Relaxed structures: KHg2InSe4

In KHg2InSe4, every Hg atom was replaced by Zn or Cd. Each began in the structure of KHg2InSe4, and the atoms and the lattice relaxed within its symmetry.

KHg2InSe4 (I222), relaxed in PBEsol (our DFT code):
{"group": "I222", "cell": {"a": 6.898, "b": 8.068, "c": 8.647}, "sites": [["Hg", "4j", 0, 0.5, 0.1816], ["In", "2c", 0, 0, 0.5], ["K", "2a", 0, 0, 0], ["Se", "8k", 0.2166, 0.1881, 0.3266]]}

KHg2InSe4 (I222), relaxed in r2SCAN+D3(BJ)-ATM (our DFT code):
{"group": "I222", "cell": {"a": 6.951, "b": 8.148, "c": 8.607}, "sites": [["Hg", "4j", 0, 0.5, 0.1835], ["In", "2c", 0, 0, 0.5], ["K", "2a", 0, 0, 0], ["Se", "8k", 0.2175, 0.1856, 0.3271]]}

KHg2InSe4 (I222), relaxed in HSE06 (our DFT code):
{"group": "I222", "cell": {"a": 6.941, "b": 8.302, "c": 9.01}, "sites": [["Hg", "4j", 0, 0.5, 0.1802], ["In", "2c", 0, 0, 0.5], ["K", "2a", 0, 0, 0], ["Se", "8k", 0.2166, 0.1799, 0.3314]]}

KHg2InSe4 (I222), relaxed in sX-LDA (VASP):
{"group": "I222", "cell": {"a": 6.923, "b": 7.856, "c": 8.603}, "sites": [["Hg", "4j", 0, 0.5, 0.1868], ["In", "2c", 0, 0, 0.5], ["K", "2a", 0, 0, 0], ["Se", "8k", 0.2161, 0.192, 0.3312]]}

KHg2InSe4 (I222), relaxed in PBEsol+D3 (SIESTA):
{"group": "I222", "cell": {"a": 7.013, "b": 7.756, "c": 8.282}, "sites": [["Hg", "4j", 0, 0.5, 0.1867], ["In", "2c", 0, 0, 0.5], ["K", "2a", 0, 0, 0], ["Se", "8k", 0.2175, 0.201, 0.3284]]}

KZn2InSe4 (I222), unstable to distortion according to a learned potential, relaxed in PBEsol (our DFT code):
{"group": "I222", "cell": {"a": 6.612, "b": 7.624, "c": 8.589}, "sites": [["In", "2c", 0, 0, 0.5], ["K", "2a", 0, 0, 0], ["Se", "8k", 0.2319, 0.1923, 0.3267], ["Zn", "4j", 0, 0.5, 0.1834]]}

KZn2InSe4 (I222), unstable to distortion according to a learned potential, relaxed in HSE06 (our DFT code):
{"group": "I222", "cell": {"a": 6.662, "b": 7.721, "c": 9.027}, "sites": [["In", "2c", 0, 0, 0.5], ["K", "2a", 0, 0, 0], ["Se", "8k", 0.2311, 0.1882, 0.3341], ["Zn", "4j", 0, 0.5, 0.1851]]}

KCd2InSe4 (I-42m), relaxed in r2SCAN+D3(BJ)-ATM (our DFT code) (doubtful: it relaxed to a cell whose proportions differ from the given one's by over 8%):
{"group": "I-42m", "cell": {"a": 7.018, "c": 9.593}, "sites": [["Cd", "4d", 0, 0.5, 0.25], ["In", "2b", 0, 0, 0.5], ["K", "2a", 0, 0, 0], ["Se", "8i", 0.2164, 0.2164, 0.3537]]}

KCd2InSe4 (I-42m), relaxed in HSE06 (our DFT code) (doubtful: it relaxed to a cell whose proportions differ from the given one's by over 8%):
{"group": "I-42m", "cell": {"a": 6.708, "c": 11.278}, "sites": [["Cd", "4d", 0, 0.5, 0.25], ["In", "2b", 0, 0, 0.5], ["K", "2a", 0, 0, 0], ["Se", "8i", 0.2169, 0.2169, 0.3611]]}

KCd2InSe4 (I-42m), relaxed in sX-LDA (VASP):
{"group": "I-42m", "cell": {"a": 6.688, "c": 10.747}, "sites": [["Cd", "4d", 0, 0.5, 0.25], ["In", "2b", 0, 0, 0.5], ["K", "2a", 0, 0, 0], ["Se", "8i", 0.2183, 0.2183, 0.3607]]}
